Relaxed structures: TiRe

In TiRe, every Ti atom was replaced by Hf or Ta. Each began in the structure of TiRe, and the atoms and the lattice relaxed within its symmetry.

TiRe (Pm-3m), relaxed in r2SCAN (our DFT code):
{"group": "Pm-3m", "cell": {"a": 3.105}, "sites": [["Re", "1b", 0.5, 0.5, 0.5], ["Ti", "1a", 0, 0, 0]]}

TiRe (Pm-3m), relaxed in AM05 (Quantum ESPRESSO):
{"group": "Pm-3m", "cell": {"a": 3.081}, "sites": [["Re", "1b", 0.5, 0.5, 0.5], ["Ti", "1a", 0, 0, 0]]}

TiRe (Pm-3m), relaxed in vdW-DF3-opt2 (Quantum ESPRESSO):
{"group": "Pm-3m", "cell": {"a": 3.099}, "sites": [["Re", "1b", 0.5, 0.5, 0.5], ["Ti", "1a", 0, 0, 0]]}

TiRe (Pm-3m), relaxed in r2SCAN+SOC (our DFT code):
{"group": "Pm-3m", "cell": {"a": 3.106}, "sites": [["Re", "1b", 0.5, 0.5, 0.5], ["Ti", "1a", 0, 0, 0]]}

HfRe (Pm-3m), relaxed in PBEsol (our DFT code):
{"group": "Pm-3m", "cell": {"a": 3.242}, "sites": [["Hf", "1a", 0, 0, 0], ["Re", "1b", 0.5, 0.5, 0.5]]}

HfRe (Pm-3m), relaxed in AM05 (Quantum ESPRESSO):
{"group": "Pm-3m", "cell": {"a": 3.239}, "sites": [["Hf", "1a", 0, 0, 0], ["Re", "1b", 0.5, 0.5, 0.5]]}

HfRe (Pm-3m), relaxed in vdW-DF3-opt2 (Quantum ESPRESSO):
{"group": "Pm-3m", "cell": {"a": 3.258}, "sites": [["Hf", "1a", 0, 0, 0], ["Re", "1b", 0.5, 0.5, 0.5]]}

HfRe (Pm-3m), relaxed in r2SCAN+SOC (our DFT code):
{"group": "Pm-3m", "cell": {"a": 3.265}, "sites": [["Hf", "1a", 0, 0, 0], ["Re", "1b", 0.5, 0.5, 0.5]]}

TaRe (Pm-3m), relaxed in AM05 (Quantum ESPRESSO):
{"group": "Pm-3m", "cell": {"a": 3.165}, "sites": [["Re", "1b", 0.5, 0.5, 0.5], ["Ta", "1a", 0, 0, 0]]}

HfRe (Pm-3m), held on the lattice of TiRe, relaxed in r2SCAN (our DFT code):
{"group": "Pm-3m", "cell": {"a": 3.105}, "sites": [["Hf", "1a", 0, 0, 0], ["Re", "1b", 0.5, 0.5, 0.5]]}

HfRe (Pm-3m), held on the lattice of TiRe, relaxed in PBEsol (our DFT code):
{"group": "Pm-3m", "cell": {"a": 3.085}, "sites": [["Hf", "1a", 0, 0, 0], ["Re", "1b", 0.5, 0.5, 0.5]]}

HfRe (Pm-3m), held on the lattice of TiRe, relaxed in AM05 (Quantum ESPRESSO):
{"group": "Pm-3m", "cell": {"a": 3.081}, "sites": [["Hf", "1a", 0, 0, 0], ["Re", "1b", 0.5, 0.5, 0.5]]}

HfRe (Pm-3m), held on the lattice of TiRe, relaxed in vdW-DF3-opt2 (Quantum ESPRESSO):
{"group": "Pm-3m", "cell": {"a": 3.099}, "sites": [["Hf", "1a", 0, 0, 0], ["Re", "1b", 0.5, 0.5, 0.5]]}
